Relaxed structures: MoGeSi

The amount of Al in MoGeSi was varied, by putting it in place of one Ge atom (10-fold site) in cells of 24 and 12 atoms. In each cell the atoms and the lattice relaxed.

Al substituting for Ge (10-fold site) in MoGeSi (Pmn21), 12.5% Al, relaxed in PBE:
24
Lattice="6.7932 0 0 3.3966 -6.2458 0.0012 -3.3966 0.0016 -8.5546" pbc="T T T"
Ge 1.698 -0.758 -8.232
Ge -1.698 -0.746 -8.237
Ge 0.004 -5.073 -7.468
Ge 3.393 -5.073 -7.468
Mo 1.698 -3.098 -7.058
Mo 5.095 -3.087 -7.06
Mo -1.698 -0.009 -5.759
Mo 1.698 0 -5.777
Si 0.018 -1.972 -5.342
Si 3.379 -1.972 -5.342
Si 1.698 -3.801 -4.603
Si 5.095 -3.796 -4.63
Ge 3.419 -5.511 -3.945
Ge 6.771 -5.511 -3.945
Al 1.698 -1.179 -3.226
Ge 5.095 -1.162 -3.178
Mo 3.411 -3.165 -2.777
Mo 6.779 -3.165 -2.777
Mo 3.39 -6.224 -1.467
Mo 6.8 -6.224 -1.467
Si 5.095 -4.269 -1.086
Si 8.491 -4.253 -1.088
Si 3.396 -2.442 -0.354
Si 6.794 -2.442 -0.354

Al substituting for Ge (10-fold site) in MoGeSi (Pmn21), 25% Al, relaxed in PBE:
12
Lattice="3.3756 0 0 0 6.2516 -0.0031 0 -0.0042 8.5962" pbc="T T T"
Ge 1.688 5.497 0.32
Ge 0 1.176 1.08
Mo 1.688 3.166 1.509
Mo 1.688 0.007 2.78
Si 0 4.288 3.247
Si 1.688 2.449 3.958
Ge 0 0.711 4.643
Al 1.688 5.073 5.353
Mo 0 3.053 5.817
Mo 0 0.024 7.124
Si 1.688 1.98 7.507
Si 0 3.808 8.224
